Relaxed structures: Co7Cu

In Co7Cu, every Cu atom was replaced by Ni or Au. Each began in the structure of Co7Cu, and the atoms and the lattice relaxed within its symmetry.

Co7Cu (Fm-3m), spin-polarized, relaxed in LDA (GPAW):
{"group": "Fm-3m", "cell": {"a": 6.889}, "sites": [["Co", "4a", 0, 0, 0], ["Co", "24d", 0, 0.25, 0.25], ["Cu", "4b", 0, 0, 0.5]]}

Co7Ni (Fm-3m), spin-polarized, relaxed in r2SCAN (VASP):
{"group": "Fm-3m", "cell": {"a": 7.007}, "sites": [["Co", "4a", 0, 0, 0], ["Co", "24d", 0, 0.25, 0.25], ["Ni", "4b", 0, 0, 0.5]]}

Co7Ni (Fm-3m), spin-polarized, relaxed in BEEF-vdW (VASP):
{"group": "Fm-3m", "cell": {"a": 7.062}, "sites": [["Co", "4a", 0, 0, 0], ["Co", "24d", 0, 0.25, 0.25], ["Ni", "4b", 0, 0, 0.5]]}

Co7Au (Fm-3m), spin-polarized, relaxed in PBEsol (VASP):
{"group": "Fm-3m", "cell": {"a": 7.114}, "sites": [["Au", "4b", 0, 0, 0.5], ["Co", "4a", 0, 0, 0], ["Co", "24d", 0, 0.25, 0.25]]}

Co7Au (Fm-3m), spin-polarized, relaxed in LDA (GPAW):
{"group": "Fm-3m", "cell": {"a": 7.073}, "sites": [["Au", "4b", 0, 0, 0.5], ["Co", "4a", 0, 0, 0], ["Co", "24d", 0, 0.25, 0.25]]}

Co7Au (Fm-3m), spin-polarized, relaxed in BEEF-vdW (VASP):
{"group": "Fm-3m", "cell": {"a": 7.275}, "sites": [["Au", "4b", 0, 0, 0.5], ["Co", "4a", 0, 0, 0], ["Co", "24d", 0, 0.25, 0.25]]}

Co7Au (Fm-3m), held on the lattice of Co7Cu, spin-polarized, relaxed in r2SCAN (VASP):
{"group": "Fm-3m", "cell": {"a": 7.038}, "sites": [["Au", "4b", 0, 0, 0.5], ["Co", "4a", 0, 0, 0], ["Co", "24d", 0, 0.25, 0.25]]}

Co7Au (Fm-3m), held on the lattice of Co7Cu, spin-polarized, relaxed in PBEsol (VASP):
{"group": "Fm-3m", "cell": {"a": 6.944}, "sites": [["Au", "4b", 0, 0, 0.5], ["Co", "4a", 0, 0, 0], ["Co", "24d", 0, 0.25, 0.25]]}

Co7Au (Fm-3m), held on the lattice of Co7Cu, spin-polarized, relaxed in BEEF-vdW (VASP):
{"group": "Fm-3m", "cell": {"a": 7.098}, "sites": [["Au", "4b", 0, 0, 0.5], ["Co", "4a", 0, 0, 0], ["Co", "24d", 0, 0.25, 0.25]]}
